Computed properties of TiMo5Pt2 (P-4m2)

This crystal was modelled from NbMo5Pt2 (P-4m2; itself made from Mo3Pt by substitution) by replacing Nb by Ti.

We optimised the atoms and lattice with plane-wave r2SCAN in our DFT code, keeping the symmetry. For comparison we relaxed it with PBEsol (our DFT code) and the machine-learned potential PET-OMat-S.

Computing times, on virtual CPUs of a shared Intel Xeon (Granite Rapids) server
Method | k-points | One run
r2SCAN (our DFT code) | 7×7×7 | 2.3 min on 1 CPU
r2SCAN (VASP) | 7×7×7 | not given
PBEsol (our DFT code) | 7×7×7 | 90 s on 1 CPU
r2SCAN+rVV10 (VASP) | 7×7×7 | not given
PET-OMat-S | n/a | under 1 s on 1 CPU
One run is the wall time to compute the 8-atom cell from scratch, at fixed geometry with those k-points, plus any analysis of its bands, orbitals and charges, which differs between methods.

The density of states is a broadened average over interpolated bands, and can be 20% or more from the value at the Fermi level itself.

The crystal is tetragonal (P-4m2). Its primitive cell in POSCAR format:
TiMo5Pt2
1.0
4.9839 0 0
0 4.9839 0
0 0 5.0006
Ti Mo Pt
1 5 2
Direct
0 0 0
0 0 0.5
0.247 0.5 0.7353
0.753 0.5 0.7353
0.5 0.753 0.2647
0.5 0.247 0.2647
0.5 0 0.772
0 0.5 0.228

Property | Method and value
Formation energy (eV/atom) | r2SCAN gives −0.245, PBEsol gives −0.252, PET-OMat-S gives −0.241
Volume per atom (Å³) | r2SCAN gives 15.53, PBEsol gives 15.25, PET-OMat-S gives 15.69
Bulk modulus (GPa) | PBEsol gives 267, PET-OMat-S gives 233
Density of states at E_F (states/eV per atom) | r2SCAN gives 1.02, PBEsol gives 1.09
Shear modulus (GPa) | PBEsol gives 98, PET-OMat-S gives 72
Debye temperature from elasticity (K) | PBEsol gives 378, PET-OMat-S gives 326
Highest phonon at Γ (cm⁻¹) | PBEsol gives 337, PET-OMat-S gives 312

It has no band gap in r2SCAN, and the states at the Fermi level are mainly Mo d.

At 0 K, PBEsol finds an imaginary vibration in a supercell of 64 atoms, which may only come from too few k-points.